Relaxed structures: GaAl3N2P2

In GaAl3N2P2, one P atom in 8 (next to 2 Al and 2 Ga) was replaced by Ge, Se or Sb. All runs used one cell of 32 atoms, in which the atoms and the lattice relaxed.

GaAl3N2P2 (Pm), relaxed in MS2 (GPAW):
{"group": "Pm", "cell": {"a": 5.698, "b": 3.478, "c": 6.062, "beta": 90.59}, "sites": [["Al", "1a", 0.0354, 0, 0.2906], ["Al", "1a", 0.5363, 0, 0.7115], ["Al", "1b", 0.962, 0.5, 0.868], ["Ga", "1b", 0.4621, 0.5, 0.1334], ["N", "1b", 0.1083, 0.5, 0.1531], ["N", "1b", 0.6265, 0.5, 0.8394], ["P", "1a", 0.1248, 0, 0.6723], ["P", "1a", 0.6247, 0, 0.3318]]}

Ge substituting for P (next to 2 Al and 2 Ga) in GaAl3N2P2 (Pm), 1 in 8, spin-polarized, relaxed in PBE (VASP):
32
Lattice="-5.7269 0 -6.1491 5.7939 0 -6.2114 5.7604 -6.8792 -0.0311" pbc="T T T"
Al 0.273 0 -10.568
P 3.657 -3.33 -10.309
P 6.513 -3.445 -8.273
P 0.753 -3.434 -8.242
P 0.732 0 -8.218
Al 3.11 -3.418 -7.982
Al -2.615 0 -7.947
Al 3.083 0 -7.899
N 3.644 -5.133 -7.197
N -2.116 -1.747 -7.166
N 3.633 -1.734 -7.124
Al -0.2 -5.158 -7.009
Al 5.576 -5.155 -7.006
Al -0.185 -1.724 -6.975
Al 5.561 -1.721 -7.04
Ga 2.623 -5.218 -5.458
Ga 8.489 -5.106 -5.372
Ga -3.137 -1.661 -5.427
N 0.618 -5.143 -5.271
N 6.485 -5.134 -5.296
Ga 2.729 -1.773 -5.341
N 0.724 -1.746 -5.265
N 6.379 -1.736 -5.302
Al 5.985 -3.45 -4.421
Al 0.225 -3.429 -4.389
Al 0.323 0 -4.415
P 3.623 -3.549 -4.128
P 3.623 0 -4.129
Ge -2.074 0 -4.032
P 0.753 0 -2.043
Al 3.077 -3.461 -1.802
N 3.6 -5.146 -0.943

Se substituting for P (next to 2 Al and 2 Ga) in GaAl3N2P2 (Pm), 1 in 8, spin-polarized, relaxed in PBE (VASP):
32
Lattice="-5.6843 0 -6.0836 5.7787 0 -6.1712 5.7315 -7.0053 -0.0438" pbc="T T T"
N 0.708 -1.747 -11.316
Al 0.257 0 -10.484
P 3.655 -3.482 -10.253
P 6.501 -3.5 -8.181
P 0.768 0 -8.15
P 0.769 -3.505 -8.137
Al 3.137 -3.498 -7.932
Al -2.594 0 -7.89
Al 3.105 0 -7.808
N 3.645 -5.261 -7.14
N 3.637 -1.754 -7.127
N -2.086 -1.744 -7.096
Al 5.575 -5.252 -6.973
Al 5.559 -1.755 -6.973
Al -0.172 -5.251 -6.929
Al -0.156 -1.753 -6.93
Ga 2.641 -5.168 -5.408
Ga 8.432 -5.23 -5.365
Ga -3.09 -1.837 -5.364
Ga 2.701 -1.775 -5.321
N 0.661 -5.258 -5.189
N 6.405 -5.256 -5.235
N 0.674 -1.75 -5.191
Al 5.969 -3.511 -4.389
Al 0.237 -3.494 -4.345
Al 0.399 0 -4.345
P 3.608 -3.523 -4.126
Se -2.096 0 -4.067
P 3.578 0 -4.135
P 0.721 0 -1.997
Al 3.09 -3.508 -1.804
N 3.59 -5.252 -0.999

Sb substituting for P (next to 2 Al and 2 Ga) in GaAl3N2P2 (Pm), 1 in 8, relaxed in PBE (VASP):
32
Lattice="-5.7091 0 -6.1134 5.7909 0 -6.1893 5.75 -7.0437 -0.0379" pbc="T T T"
Al 0.292 0 -10.539
P 3.653 -3.491 -10.29
P 0.753 -3.515 -8.187
P 6.503 -3.528 -8.225
P 0.709 0 -8.157
Al 3.123 -3.497 -7.966
Al -2.585 0 -7.887
Al 3.057 0 -7.766
N 3.643 -5.238 -7.189
N -2.107 -1.806 -7.152
N 3.63 -1.772 -7.111
Al -0.191 -5.276 -6.981
Al 5.573 -5.269 -6.978
Al 5.559 -1.768 -7.019
Al -0.177 -1.775 -6.94
Ga 2.616 -5.19 -5.451
Ga -3.134 -1.853 -5.413
N 6.48 -5.257 -5.264
Ga 8.497 -5.246 -5.341
Ga 2.747 -1.798 -5.304
N 6.365 -1.79 -5.277
N 0.615 -5.254 -5.239
N 0.73 -1.786 -5.226
Al 0.223 -3.509 -4.373
Al 5.973 -3.534 -4.411
Al 0.464 0 -4.388
P 3.612 -3.553 -4.139
Sb -2.106 0 -4.07
P 3.607 0 -4.13
P 0.762 0 -1.997
Al 3.083 -3.546 -1.814
N 3.589 -5.271 -0.96

Sb substituting for P (next to 2 Al and 2 Ga) in GaAl3N2P2 (Pm), 1 in 8, relaxed in MS2 (GPAW):
32
Lattice="-5.6924 0 -6.0659 5.781 0 -6.1478 5.7367 -7.0074 -0.0409" pbc="T T T"
Al 0.297 0 -10.455
P 3.661 -3.469 -10.209
P 6.502 -3.51 -8.161
P 0.766 -3.497 -8.12
P 0.727 0 -8.092
Al 3.12 -3.479 -7.907
Al -2.579 0 -7.828
Al 3.061 0 -7.72
N 3.648 -5.213 -7.153
N -2.089 -1.795 -7.112
N 3.636 -1.762 -7.074
Al 5.552 -1.759 -6.974
Al -0.185 -5.249 -6.933
Al 5.564 -5.242 -6.936
Al -0.173 -1.765 -6.895
Ga 2.609 -5.169 -5.416
Ga -3.128 -1.838 -5.375
Ga 8.473 -5.221 -5.311
Ga 2.736 -1.786 -5.27
N 0.603 -5.228 -5.196
N 6.452 -5.232 -5.226
N 0.716 -1.775 -5.185
N 6.34 -1.779 -5.237
Al 5.96 -3.516 -4.377
Al 0.442 0 -4.353
Al 0.223 -3.491 -4.336
P 3.617 -3.538 -4.102
Sb -2.107 0 -4.051
P 3.616 0 -4.091
P 0.764 0 -1.981
Al 3.076 -3.529 -1.8
N 3.591 -5.245 -0.968
